Computed properties of CuAuMnGeSe4 (I-4)

This crystal was derived from Cu2MnGeSe4 (I-42m) by replacing 50% of the Cu by Au in an ordered pattern.

How was it computed?
r2SCAN: meta-GGA DFT (our DFT code), gave the structure
PBEsol: plane-wave DFT (our DFT code), relaxed for itself
PBEsol+SOC: plane-wave DFT (VASP), at the r2SCAN geometry

Computing times, on virtual CPUs of a shared AMD EPYC server
Method | k-points | One run
r2SCAN (our DFT code) | 9×9×9 | 4.5 min on 2 CPUs
PBEsol (our DFT code) | 9×9×9 | 2.2 min on 2 CPUs
PBEsol+SOC (VASP) | 9×9×9 | not given
SCAN (VASP) | 9×9×9 | not given
HSE06 (our DFT code) | 7×7×7 | 2.9 min on 16 CPUs
PBEsol+DMFT (w2dynamics) | 6×6×6 | not given
One run is the wall time to compute the 8-atom cell from scratch, at fixed geometry with those k-points, plus any analysis of its bands, orbitals and charges, which differs between methods. DMFT's k-points and times are for primitive cells, which can have fewer atoms, and one run covers its bands and all the iterations of its loop.

The formation energy's elemental references include antiferromagnetic fcc Mn. Bulk CuAuMnGeSe4 was computed with parallel spins. At its relaxed geometry under PBEsol, the lower of two antiparallel starts ends within 15 meV per magnetic atom, so the true order is left open.

Where are the atoms?
data_CuAuMnGeSe4
_symmetry_space_group_name_H-M 'I-4'
_symmetry_Int_Tables_number 82
_cell_length_a 5.779
_cell_length_b 5.779
_cell_length_c 11.336
_cell_angle_alpha 90
_cell_angle_beta 90
_cell_angle_gamma 90
loop_
_atom_site_label
_atom_site_fract_x
_atom_site_fract_y
_atom_site_fract_z
Mn1 0 0 0
Au1 0.5 0 0.25
Cu1 0 0.5 0.25
Ge1 0 0 0.5
Se1 0.2469 0.2759 0.1244

What does the calculation predict?
Formation energy (eV/atom): r2SCAN gives −0.359, PBEsol gives −0.155
Spin moment per atom (μB): r2SCAN gives 0.62, PBEsol gives 0.58, PBEsol+SOC gives 0.61
Volume per atom (Å³): r2SCAN gives 23.66, PBEsol gives 22.88
Bulk modulus (GPa): PBEsol gives 64

It has no band gap in r2SCAN. VdW-DF2 in the program VASP disagrees on the volume per atom, giving 26.79 Å³. Dynamical mean-field theory (PBEsol+DMFT in w2dynamics; U = 6 eV and J = 0.76 eV on Mn d; a static U of 3 eV on Se p) describes the paramagnet at 600 K. Such results depend on U and J, and a gap is typically 0.6 eV off. The paramagnet is an insulator, whose states are 5% Mn d just below the gap and 51% just above. It has a gap of about 0.3 eV and unscreened d moments of up to 4.5 μB.

What is known of its stability?
At 0 K, r2SCAN finds no imaginary vibration at the zone centre.